HgGaSeTe (C2)

This crystal was built from InGaSeTe (C2; itself made from InTe by substitution) by replacing In by Hg.

How was it computed?
The geometry is from PBE (VASP, 450 eV cutoff) under symmetry constraints. Single-point runs followed with the hybrid HSE06@PBE (GPAW) and revPBE (GPAW). Values from the machine-learned potential MACE-MPA-0 follow a separate relaxation.

Computing times, on virtual CPUs of a shared server
Method | k-points | One run
PBE (VASP) | 4×4×5 | not given
revPBE (GPAW) | 4×4×5 | 3.5 min on 2 CPUs
HSE06@PBE (GPAW) | 2×2×3 | 1.9 min on 2 CPUs
MACE-MPA-0 | n/a | under 1 s on 1 CPU
One run is the wall time to compute the 8-atom cell from scratch, at fixed geometry with those k-points, plus any analysis of its bands, orbitals and charges, which differs between methods.

An atom moved by 1.5 Å as the cell relaxed, so its bonds may not be those that it was built with. The cell's proportions changed by 64% as it relaxed. Spin-orbit coupling is left out of the properties listed below, though the crystal holds Hg and Te. In PBE, the valence edge lies off the points of symmetry and was only roughly located, which at times puts the hole mass 10% or more off.

Where are the atoms?
Monoclinic, C2 (No. 5), with a = 9.866 Å, b = 12.147 Å, c = 6.885 Å, β = 130.7°
Ga 2a (0, 0.1948, 0), 2a (0, 0.4800, 0)
Se 4c (0.306, 0.8592, 0.017)
Hg 2b (0, 0.0618, 1/2), 2b (0, 0.3740, 1/2)
Te 4c (0.293, 0.0855, 0.553)

What does the calculation predict?
Band gap (eV): PBE gives 0.95, HSE06@PBE gives 1.54, revPBE gives 1.05
Formation energy (eV/atom): PBE gives −0.195, MACE-MPA-0 gives −0.220
Volume per atom (Å³): PBE gives 39.11, MACE-MPA-0 gives 35.70
Harmonic-mean hole mass (m_e): PBE gives 0.60

In PBE the gap is indirect; the valence edge is mainly Te p, Se p and Ga s.

What is known of its stability?
At 0 K, MACE-MPA-0 finds a vibration that is very soft or unstable.